Relaxed structures: Ru7Ir3

Shear strain was applied to Ru7Ir3 between [11-20] and [1-100]. The strain is the decrease of the right angle between them, in hundredths of a radian. Only the atoms relaxed in the strained cells.

Ru7Ir3 (P3m1), +1.12% shear strain between [11-20] and [1-100], relaxed in PBEsol (VASP):
10
Lattice="1.3636 2.3467 0 1.3374 -2.3316 0 0 0 -21.438" pbc="T T T"
Ru 1.357 0.787 -20.304
Ru 1.345 -0.772 -18.207
Ru 1.355 0.787 -16.083
Ru 1.344 -0.772 -13.991
Ir 1.356 0.787 -11.809
Ru 1.344 -0.772 -9.627
Ru 1.357 0.787 -7.55
Ir 1.345 -0.772 -5.37
Ru 1.357 0.787 -3.205
Ir 1.345 -0.772 -1.044

Ru7Ir3 (P3m1), +2.25% shear strain between [11-20] and [1-100], relaxed in PBEsol (VASP):
10
Lattice="1.3768 2.3543 0 1.3242 -2.3239 0 0 0 -21.438" pbc="T T T"
Ru 1.363 0.795 -20.304
Ru 1.339 -0.764 -18.207
Ru 1.36 0.795 -16.083
Ru 1.337 -0.764 -13.991
Ir 1.361 0.795 -11.809
Ru 1.338 -0.764 -9.627
Ru 1.363 0.795 -7.55
Ir 1.34 -0.764 -5.37
Ru 1.364 0.795 -3.205
Ir 1.34 -0.764 -1.044

Ru7Ir3 (P3m1), +3.38% shear strain between [11-20] and [1-100], relaxed in PBEsol (VASP):
10
Lattice="1.39 2.3619 0 1.311 -2.3163 0 0 0 -21.438" pbc="T T T"
Ru 1.369 0.802 -20.304
Ru 1.332 -0.757 -18.207
Ru 1.365 0.802 -16.083
Ru 1.331 -0.757 -13.99
Ir 1.366 0.802 -11.809
Ru 1.332 -0.757 -9.627
Ru 1.369 0.802 -7.55
Ir 1.335 -0.757 -5.37
Ru 1.371 0.803 -3.205
Ir 1.335 -0.757 -1.044
